Crystal record: TlGaSeTe (P4mm)

This crystal was derived from InGaSeTe (P4mm; itself made from InTe by substitution) by replacing In by Tl.

We optimised the atoms and lattice with plane-wave PBEsol in GPAW, keeping the symmetry. For comparison we relaxed it with the machine-learned potential MACE-MPA-0.

Computing times, on virtual CPUs of a shared Intel Xeon server
Method | k-points | One run
PBEsol (GPAW) | 12×12×5 | 65 s on 2 CPUs
r2SCAN (VASP) | 12×12×5 | not given
MACE-MPA-0 | n/a | under 1 s on 1 CPU
One run is the wall time to compute the 4-atom cell from scratch, at fixed geometry with those k-points, plus any analysis of its bands, orbitals and charges, which differs between methods.

A machine-learned potential finds that this structure, once disturbed, distorts and gains at least 130 meV per atom. The Fermi velocity is from interpolated bands, which at times puts it 10 to 20% too low. The density of states is a broadened average over interpolated bands, and can be 20% or more from the value at the Fermi level itself.

data_TlGaSeTe
_symmetry_space_group_name_H-M 'P4mm'
_symmetry_Int_Tables_number 99
_cell_length_a 3.41
_cell_length_b 3.41
_cell_length_c 8.653
_cell_angle_alpha 90
_cell_angle_beta 90
_cell_angle_gamma 90
loop_
_atom_site_label
_atom_site_fract_x
_atom_site_fract_y
_atom_site_fract_z
Ga1 0 0 0.5582
Se1 0.5 0.5 0.6952
Tl1 0 0 0.9748
Te1 0.5 0.5 0.2717

At 0 K, MACE-MPA-0 finds it unstable, with imaginary vibration at the zone centre (down to 53i cm⁻¹).

Formation energy (eV/atom): PBEsol gives −0.105, MACE-MPA-0 gives −0.102
Volume per atom (Å³): PBEsol gives 25.15, MACE-MPA-0 gives 26.74
Density of states at E_F (states/eV per atom): PBEsol gives 0.41
Mean Fermi velocity (10⁵ m/s): PBEsol gives 6.5

It has no band gap in PBEsol, and the states at the Fermi level are mainly Te p and Se p.